Computed properties of Sn2Se3Te (Pmn21)

Sn2Se3Te was modelled from Mo2Se3Te (Pmn21; itself made from MoSe2 by substitution) by replacing Mo by Sn.

Method
We optimised the atoms and lattice with plane-wave PBE+D3(BJ) in VASP, keeping the symmetry.

Computing times, on virtual CPUs of a shared server
Method | k-points | One run
PBE+D3(BJ) (VASP) | 10×3×6 | 3.5 min on 6 CPUs
One run is the wall time to compute the 12-atom cell from scratch, at fixed geometry with those k-points, plus any analysis of its bands, orbitals and charges, which differs between methods.

The cell's proportions changed by 47% as it relaxed. A machine-learned potential finds that this structure, once disturbed, distorts and gains at least 131 meV per atom. The density of states is a broadened average over interpolated bands, and can be 20% or more from the value at the Fermi level itself.

Structure
data_Sn2Se3Te
_symmetry_space_group_name_H-M 'Pmn21'
_symmetry_Int_Tables_number 31
_cell_length_a 4.293
_cell_length_b 11.504
_cell_length_c 6.87
_cell_angle_alpha 90
_cell_angle_beta 90
_cell_angle_gamma 90
loop_
_atom_site_label
_atom_site_fract_x
_atom_site_fract_y
_atom_site_fract_z
Se1 0 0.844 0.588
Se2 0 0.654 0.4142
Se3 0 0.1424 0.6042
Sn1 0 0.9996 0.2669
Sn2 0 0.491 0.7366
Te1 0 0.3408 0.3901

Properties
Method | Formation energy (eV/atom) | Volume per atom (Å³) | Density of states within 0.4 eV of E_F (states/eV per atom)
PBE+D3(BJ) | −0.180 | 28.28 | 0.24

It has no band gap in PBE+D3(BJ), and the states at the Fermi level are mainly Se p and Sn s.